Crystal record: NbAu2 (Cmcm)

NbAu2 was modelled from NbNi2 (Cmcm) by replacing Ni by Au.

r2SCAN: meta-GGA DFT (our DFT code), gave the structure
PBEsol: plane-wave DFT (our DFT code), relaxed for itself

Computing times, on virtual CPUs of a shared Intel Xeon server
Method | k-points | One run
r2SCAN (our DFT code) | 9×9×8 | 2.3 min on 1 CPU
PBEsol (our DFT code) | 9×9×8 | 90 s on 1 CPU
rSCAN (VASP) | 9×9×8 | not given
HSE06 (our DFT code) | 7×7×7 | 84 s on 6 CPUs
One run is the wall time to compute the 6-atom cell from scratch, at fixed geometry with those k-points, plus any analysis of its bands, orbitals and charges, which differs between methods.

The plasma energy is the unscreened one, from the bands' slopes on the Fermi surface, which was sampled on a fine grid of its own, and not on the k-mesh. It is not the plasmon's energy, which is shifted by transitions between bands. Among metals that have been measured, Drude fits to optical data mostly come within 10% of such values for simple and noble metals. They are up to about 40% lower for transition metals and their compounds, and lower still for strongly correlated ones. The mean over directions is a root mean square. Spin-orbit coupling can matter with Au: in tests on metals with 5d elements, it lowered the plasma energy by 5% typically and 17% at most. The resistivity is only the part that phonons cause in a perfect, ordered crystal, by the Boltzmann equation with harmonic phonons and no thermal expansion. In tests, half of 74 compounds measured 1.1 to 2 times r2SCAN's value, or 1.2 to 2.1 times PBEsol's, in part from their defects. A quarter measured more, carbides often several times as much, and a few about a third less than was computed. Spin-orbit coupling is left out, and can matter with Au: in tests with Ta, W, Re, Ir and Pt, leaving it out put the resistivity 4 to 36% low. The mean over directions is the inverse of the mean conductivity, and is near a polycrystal's value.

The crystal is orthorhombic (Cmcm). Its primitive cell in POSCAR format:
NbAu2
1.0
4.2949 -2.5141 0
4.2949 2.5141 0
0 0 4.8217
Au Nb
4 2
Direct
0.4846 0.847 0.25
0.5154 0.153 0.75
0.847 0.4846 0.75
0.153 0.5154 0.25
0.8265 0.1735 0.25
0.1735 0.8265 0.75

Formation energy (eV/atom): r2SCAN gives −0.121, PBEsol gives −0.141
Volume per atom (Å³): r2SCAN gives 17.35, PBEsol gives 16.93
Resistivity from phonons at 300 K (mean over directions), in μΩ cm: PBEsol gives 46.0
Drude plasma energy (mean over directions), in eV: r2SCAN gives 3.73, PBEsol gives 3.52

It has no band gap in r2SCAN, and the states at the Fermi level are mainly Nb d. It has none in HSE06 either.

At 0 K, r2SCAN finds an imaginary vibration in a supercell of 162 atoms, which may only come from too few k-points, though PBEsol finds no imaginary vibration in a supercell of 288 atoms.